Relaxed structures: InS

The amount of Ti in InS was varied, by putting it in place of one In atom in cells of 32, 16 and 8 atoms. In each cell the atoms and the lattice relaxed.

Ti substituting for In in InS (Pnnm), 6.25% Ti, relaxed in r2SCAN (our DFT code):
32
Lattice="-8.06 0.0074 0 4.03 -0.0037 7.9922 -0.0034 11.3229 0" pbc="T T T"
In -3.939 1.34 0
Ti -8.048 1.922 0
S -3.985 3.904 0
S -8.06 4.22 0
S -3.977 7.295 0
S -0.019 7.54 0
In -4.194 9.831 0
In -0.166 10.203 0
S -6.272 1.741 1.71
S -1.778 1.719 1.736
In -5.731 4.277 1.96
In -6.357 7.049 1.956
In -2.234 7.079 2.013
S -5.962 9.578 2.02
In -1.787 4.286 2.081
S -2.05 9.61 2.107
In 0.058 1.28 3.623
S -4.013 3.783 3.916
In -4.146 9.826 3.874
S -4.014 7.283 4.03
S 0.016 7.279 3.962
S 0.017 3.78 4.076
In -0.116 9.822 4.118
In -3.972 1.284 4.369
In 2.243 4.283 5.912
S 1.98 9.606 5.886
In -1.701 4.273 6.032
In -2.327 7.046 6.037
In 1.796 7.075 5.979
S -1.932 9.575 5.973
S -2.242 1.737 6.282
S 2.252 1.715 6.256

Ti substituting for In in InS (Pnnm), 6.25% Ti, relaxed in PBEsol (our DFT code):
32
Lattice="-7.8678 0.011 0 3.9339 -0.0055 7.8688 -0.0085 11.2858 0" pbc="T T T"
In -3.93 1.344 0
Ti -7.866 1.941 0
S -3.909 3.914 0
S -7.852 4.223 0
S -3.94 7.252 0
S -0.025 7.521 0
In -3.975 9.801 0
In -0.03 10.207 0
S -6.109 1.68 1.708
S -1.754 1.663 1.709
In -6.046 7.053 1.945
In -5.761 4.245 1.968
In -1.923 4.239 2
In -2.016 7.06 1.952
S -5.869 9.603 2.027
S -2.014 9.609 2.04
In 0.009 1.294 3.679
S -3.917 3.816 3.89
S -3.949 7.226 3.946
S -0.015 7.221 3.922
In -3.965 9.779 3.865
S 0.017 3.81 3.979
In -0.031 9.773 4.003
In -3.925 1.3 4.19
S -1.935 9.597 5.842
S 1.92 9.604 5.829
In -1.827 4.239 5.9
In 2.011 4.233 5.869
In -2.112 7.048 5.924
In 1.918 7.054 5.917
S -2.175 1.675 6.161
S 2.18 1.657 6.16

Ti substituting for In in InS (Pnnm), 6.25% Ti, relaxed in LDA (CP2K):
32
Lattice="-7.8007 0.011 0 3.9003 -0.0055 7.8007 -0.0086 11.1875 0" pbc="T T T"
In -3.899 1.336 0
Ti -0.006 1.897 0
S -3.884 3.89 0
S -7.794 4.175 0
S -3.909 7.182 0
S -0.022 7.449 0
In -3.925 9.72 0
In -0.015 10.12 0
S -1.743 1.633 1.703
S -6.062 1.652 1.696
In -5.967 6.992 1.93
In -1.975 6.994 1.935
In -5.742 4.204 1.954
In -1.925 4.197 1.975
S -5.823 9.531 2.01
S -1.996 9.533 2.017
In 0.013 1.294 3.678
In -3.921 9.7 3.837
S -3.889 3.805 3.858
S 0.011 3.799 3.943
S -3.916 7.158 3.909
S -0.016 7.152 3.892
In -0.021 9.695 3.963
In -3.887 1.299 4.122
In -1.841 4.199 5.847
In 1.975 4.192 5.825
S -1.922 9.526 5.791
S 1.904 9.528 5.784
In -2.067 6.986 5.871
In 1.926 6.988 5.866
S -2.162 1.646 6.105
S 2.157 1.628 6.098

Ti substituting for In in InS (Pnnm), 25% Ti, spin-polarized, relaxed in r2SCAN (our DFT code):
8
Lattice="0 0 3.7172 5.837 0.9503 0 2.2387 9.3901 0" pbc="T T T"
Ti 1.866 0.706 0
S 6.437 3.803 0
S 7.155 7.399 0
In 7.403 9.974 0
S 3.455 1.73 1.859
In 4.756 4.007 1.859
In 2.977 6.164 1.859
S 4.09 8.529 1.859

Ti substituting for In in InS (Pnnm), 25% Ti, spin-polarized, relaxed in PBEsol (our DFT code):
8
Lattice="0 0 3.6358 5.7166 0.8366 0 2.0265 9.287 0" pbc="T T T"
Ti 1.834 0.727 0
S 6.318 3.645 0
S 6.825 7.141 0
In 7.07 9.715 0
S 3.311 1.699 1.818
In 4.616 3.941 1.818
In 2.804 6.056 1.818
S 3.91 8.406 1.818

Ti substituting for In in InS (Pnnm), 25% Ti, spin-polarized, relaxed in LDA (CP2K):
8
Lattice="0 0 3.5992 5.5148 0.6934 0 1.7344 9.1899 0" pbc="T T T"
Ti 1.759 0.714 0
S 0.592 2.783 0
S 6.374 6.839 0
In 6.533 9.415 0
S 3.17 1.67 1.8
In 4.431 3.894 1.8
In 2.558 5.922 1.8
S 3.579 8.296 1.8
